Relaxed structures: Fe3Ni5

In Fe3Ni5, one Fe atom in 12 (next to 4 Fe and 8 Ni) was replaced by Cu, Mo or Ru. All runs used one cell of 32 atoms, in which the atoms and the lattice relaxed.

Cu substituting for Fe (next to 4 Fe and 8 Ni) in Fe3Ni5 (Cmmm), 1 in 12, spin-polarized, relaxed in r2SCAN:
{"group": "Immm", "cell": {"a": 7.021, "b": 7.103, "c": 14.136}, "sites": [["Cu", "2a", 0, 0, 0], ["Fe", "2c", 0, 0, 0.5], ["Fe", "4i", 0, 0, 0.2515], ["Fe", "8l", 0, 0.2542, 0.3751], ["Fe", "8l", 0, 0.2542, 0.1258], ["Ni", "2b", 0, 0.5, 0.5], ["Ni", "2d", 0, 0.5, 0], ["Ni", "4j", 0, 0.5, 0.2511], ["Ni", "8k", 0.25, 0.25, 0.25], ["Ni", "8m", 0.2483, 0, 0.1248], ["Ni", "8m", 0.2486, 0.5, 0.1253], ["Ni", "8n", 0.2498, 0.2496, 0]]}

Cu substituting for Fe (next to 4 Fe and 8 Ni) in Fe3Ni5 (Cmmm), 1 in 12, spin-polarized, relaxed in PBEsol:
{"group": "Immm", "cell": {"a": 7.002, "b": 7.004, "c": 13.978}, "sites": [["Cu", "2a", 0, 0, 0], ["Fe", "2c", 0, 0, 0.5], ["Fe", "4i", 0, 0, 0.2504], ["Fe", "8m", 0.2462, 0.5, 0.374], ["Fe", "8m", 0.2488, 0.5, 0.1251], ["Ni", "2b", 0, 0.5, 0.5], ["Ni", "2d", 0, 0.5, 0], ["Ni", "4j", 0, 0.5, 0.2496], ["Ni", "8k", 0.25, 0.25, 0.25], ["Ni", "8l", 0, 0.2493, 0.125], ["Ni", "8l", 0, 0.2495, 0.3746], ["Ni", "8n", 0.2499, 0.2502, 0]]}

Mo substituting for Fe (next to 4 Fe and 8 Ni) in Fe3Ni5 (Cmmm), 1 in 12, spin-polarized, relaxed in r2SCAN (doubtful):
{"group": "Immm", "cell": {"a": 7.106, "b": 7.116, "c": 14.1}, "sites": [["Fe", "2c", 0, 0, 0.5], ["Fe", "4i", 0, 0, 0.2492], ["Fe", "8m", 0.2421, 0.5, 0.3734], ["Fe", "8m", 0.2461, 0.5, 0.1251], ["Mo", "2a", 0, 0, 0], ["Ni", "2b", 0, 0.5, 0.5], ["Ni", "2d", 0, 0.5, 0], ["Ni", "4j", 0, 0.5, 0.2503], ["Ni", "8k", 0.25, 0.25, 0.25], ["Ni", "8l", 0, 0.2487, 0.375], ["Ni", "8l", 0, 0.2531, 0.1263], ["Ni", "8n", 0.248, 0.2472, 0.5]]}

Mo substituting for Fe (next to 4 Fe and 8 Ni) in Fe3Ni5 (Cmmm), 1 in 12, spin-polarized, relaxed in PBEsol (doubtful):
{"group": "Immm", "cell": {"a": 7.004, "b": 7.09, "c": 13.922}, "sites": [["Fe", "2c", 0, 0, 0.5], ["Fe", "4i", 0, 0, 0.2488], ["Fe", "8m", 0.245, 0.5, 0.3737], ["Fe", "8m", 0.2491, 0.5, 0.1255], ["Mo", "2a", 0, 0, 0], ["Ni", "2b", 0, 0.5, 0.5], ["Ni", "2d", 0, 0.5, 0], ["Ni", "4j", 0, 0.5, 0.2504], ["Ni", "8k", 0.25, 0.25, 0.25], ["Ni", "8l", 0, 0.2484, 0.3748], ["Ni", "8l", 0, 0.253, 0.1262], ["Ni", "8n", 0.2476, 0.2469, 0.5]]}

Ru substituting for Fe (next to 4 Fe and 8 Ni) in Fe3Ni5 (Cmmm), 1 in 12, spin-polarized, relaxed in r2SCAN:
{"group": "Immm", "cell": {"a": 7.102, "b": 7.112, "c": 14.082}, "sites": [["Fe", "2c", 0, 0, 0.5], ["Fe", "4i", 0, 0, 0.2499], ["Fe", "8l", 0, 0.2542, 0.3749], ["Fe", "8l", 0, 0.2549, 0.1254], ["Ni", "2b", 0, 0.5, 0.5], ["Ni", "2d", 0, 0.5, 0], ["Ni", "4j", 0, 0.5, 0.2496], ["Ni", "8k", 0.25, 0.25, 0.25], ["Ni", "8m", 0.2464, 0.5, 0.3736], ["Ni", "8m", 0.2496, 0, 0.3751], ["Ni", "8n", 0.2464, 0.2484, 0.5], ["Ru", "2a", 0, 0, 0]]}

Ru substituting for Fe (next to 4 Fe and 8 Ni) in Fe3Ni5 (Cmmm), 1 in 12, spin-polarized, relaxed in PBEsol:
{"group": "Immm", "cell": {"a": 7.008, "b": 7.064, "c": 13.954}, "sites": [["Fe", "2c", 0, 0, 0.5], ["Fe", "4i", 0, 0, 0.2501], ["Fe", "8m", 0.2456, 0.5, 0.3741], ["Fe", "8m", 0.2482, 0.5, 0.1251], ["Ni", "2b", 0, 0.5, 0.5], ["Ni", "2d", 0, 0.5, 0], ["Ni", "4j", 0, 0.5, 0.2502], ["Ni", "8k", 0.25, 0.25, 0.25], ["Ni", "8l", 0, 0.2488, 0.375], ["Ni", "8l", 0, 0.2522, 0.1261], ["Ni", "8n", 0.2485, 0.2469, 0.5], ["Ru", "2a", 0, 0, 0]]}
